Relaxed structures: MnCo3Al2

In MnCo3Al2, every Co atom was replaced by Fe, Ni or Ru. Each began in the structure of MnCo3Al2, and the atoms and the lattice relaxed within its symmetry.

MnRu3Al2 (P4/mmm), held on the lattice of MnCo3Al2, spin-polarized, relaxed in PBEsol (VASP):
{"group": "P4/mmm", "cell": {"a": 2.825, "c": 8.432}, "sites": [["Al", "2g", 0, 0, 0.3359], ["Mn", "1a", 0, 0, 0], ["Ru", "1d", 0.5, 0.5, 0.5], ["Ru", "2h", 0.5, 0.5, 0.1635]]}
